Relaxed structures: ScSbSeTe2

In a sheet of ScSbSeTe2, every Sc atom was replaced by Ga, As or In. Each began in the structure of ScSbSeTe2, and the atoms and the in-plane lattice relaxed within its symmetry.

A sheet of InSbSeTe2, relaxed in PBE (VASP):
5
Lattice="4.2156 0 0 -2.1078 3.6508 0 0 0 19.9747" pbc="T T F"
Te 2.108 1.217 6.513
Sb 0 2.434 8.255
Te 0 0 10.279
In 2.108 1.217 12.301
Se 0 2.434 13.564

A sheet of AsSbSeTe2, held on the lattice of ScSbSeTe2, relaxed in PBE (VASP):
5
Lattice="4.1642 0 0 -2.0821 3.6063 0 0 0 20.0148" pbc="T T F"
Te 2.082 1.202 6.387
Sb 0 2.404 8.181
Te 0 0 10.251
As 2.082 1.202 12.086
Se 0 2.404 13.358
